LaGaSe2 (Cm)

The starting structure is a calculated one from the Alexandria database (agm002066616).

How was it computed?
VASP relaxed the cell in PBEsol, with PBE PAW potentials (Ga_d, Se, La), a 450 eV cutoff, Gaussian smearing of 0.1 eV. That geometry also served for the hybrid HSE06 (VASP). A copy was also relaxed with the machine-learned potential PET-OMat-S.

Computing times, on virtual CPUs of a shared Intel Xeon server
Method | k-points | One run
PBEsol (VASP) | 6×6×7 | 4.1 min on 2 CPUs
HSE06 (VASP) | 6×6×6 | 33 min on 16 CPUs
PBE0 (VASP) | 3×3×3 | 11 min on 16 CPUs
PET-OMat-S | n/a | under 1 s on 1 CPU
One run is the wall time to compute the 8-atom cell from scratch, at fixed geometry with those k-points, plus any analysis of its bands, orbitals and charges, which differs between methods. HSE06 (VASP) takes its exact exchange from every second k-point along each axis. Semilocal runs correct the energies, forces and stresses of PBE0 (VASP) for a coarse k-mesh, and a single run's time leaves them out.

Where are the atoms?
data_LaGaSe2
_symmetry_space_group_name_H-M 'Cm'
_symmetry_Int_Tables_number 8
_cell_length_a 8.23
_cell_length_b 8.535
_cell_length_c 5.826
_cell_angle_alpha 90
_cell_angle_beta 110.74
_cell_angle_gamma 90
loop_
_atom_site_label
_atom_site_fract_x
_atom_site_fract_y
_atom_site_fract_z
Ga1 0.9294 0 0.581
Ga2 0.3546 0 0.5867
Se1 0.7818 0 0.13
Se2 0.2849 0 0.1366
Se3 0.1436 0.2432 0.5766
La1 0.0001 0.2486 0.0002

What does the calculation predict?
Method | Band gap (eV) | Formation energy (eV/atom) | Volume per atom (Å³) | Bulk modulus (GPa)
PBEsol | 0.30 | −1.419 | 23.92 | n/a
HSE06 | 0.82 | n/a | n/a | n/a
PET-OMat-S | n/a | −1.405 | 25.27 | 54

In PBEsol the gap is indirect; the valence edge is mainly Se p, Ga p and Ga s. PBE0 typically makes a semiconductor's gap 0.5 eV too wide. The hybrid PBE0 in the program VASP disagrees on the band gap, giving 1.53 eV. r2SCAN in the program GPAW has no result, as it didn't converge within the allowed steps.

What is known of its stability?
At 0 K, PET-OMat-S finds no imaginary vibration in a supercell of 64 atoms.